Relaxed structures: InGa2Al2P5

Biaxial strain was applied to InGa2Al2P5 in the (010) plane. Positive strain is tensile. Indices refer to the conventional cell of the ordered crystal (Imm2). On the tetragonal axes of the simpler crystal in which Al and Ga aren't told apart, (010) is of the type {100}. The atoms and the rest of the lattice relaxed, so that the only stress is the imposed one.

InGa2Al2P5 (Imm2), -1.2% biaxial strain in the (010) plane, relaxed in LDA (VASP):
{"group": "Imm2", "cell": {"a": 3.84, "b": 3.923, "c": 27.2}, "sites": [["Al", "2b", 0, 0.5, 0.4042], ["Al", "2b", 0, 0.5, 0.5982], ["Ga", "2b", 0, 0.5, 0.0013], ["Ga", "2b", 0, 0.5, 0.1952], ["In", "2b", 0, 0.5, 0.7994], ["P", "2a", 0, 0, 0.1475], ["P", "2a", 0, 0, 0.357], ["P", "2a", 0, 0, 0.5503], ["P", "2a", 0, 0, 0.7435], ["P", "2a", 0, 0, 0.9535]]}

InGa2Al2P5 (Imm2), -2.4% biaxial strain in the (010) plane, relaxed in LDA (VASP):
{"group": "Imm2", "cell": {"a": 3.793, "b": 3.957, "c": 26.869}, "sites": [["Al", "2a", 0, 0, 0.4039], ["Al", "2a", 0, 0, 0.5978], ["Ga", "2a", 0, 0, 0.0009], ["Ga", "2a", 0, 0, 0.1947], ["In", "2a", 0, 0, 0.799], ["P", "2b", 0, 0.5, 0.1478], ["P", "2b", 0, 0.5, 0.3575], ["P", "2b", 0, 0.5, 0.5507], ["P", "2b", 0, 0.5, 0.7438], ["P", "2b", 0, 0.5, 0.9539]]}

InGa2Al2P5 (Imm2), -3.6% biaxial strain in the (010) plane, relaxed in LDA (VASP):
{"group": "Imm2", "cell": {"a": 3.747, "b": 3.995, "c": 26.539}, "sites": [["Al", "2b", 0, 0.5, 0.4035], ["Al", "2b", 0, 0.5, 0.5973], ["Ga", "2b", 0, 0.5, 0.0005], ["Ga", "2b", 0, 0.5, 0.1942], ["In", "2b", 0, 0.5, 0.7985], ["P", "2a", 0, 0, 0.1481], ["P", "2a", 0, 0, 0.3582], ["P", "2a", 0, 0, 0.5512], ["P", "2a", 0, 0, 0.7441], ["P", "2a", 0, 0, 0.9543]]}

InGa2Al2P5 (Imm2), -3.6% biaxial strain in the (010) plane, other dimensions held, relaxed in LDA (VASP):
{"group": "Imm2", "cell": {"a": 3.747, "b": 3.891, "c": 26.539}, "sites": [["Al", "2b", 0, 0.5, 0.404], ["Al", "2b", 0, 0.5, 0.5978], ["Ga", "2b", 0, 0.5, 0.001], ["Ga", "2b", 0, 0.5, 0.1946], ["In", "2b", 0, 0.5, 0.799], ["P", "2a", 0, 0, 0.1477], ["P", "2a", 0, 0, 0.3577], ["P", "2a", 0, 0, 0.5507], ["P", "2a", 0, 0, 0.7436], ["P", "2a", 0, 0, 0.954]]}
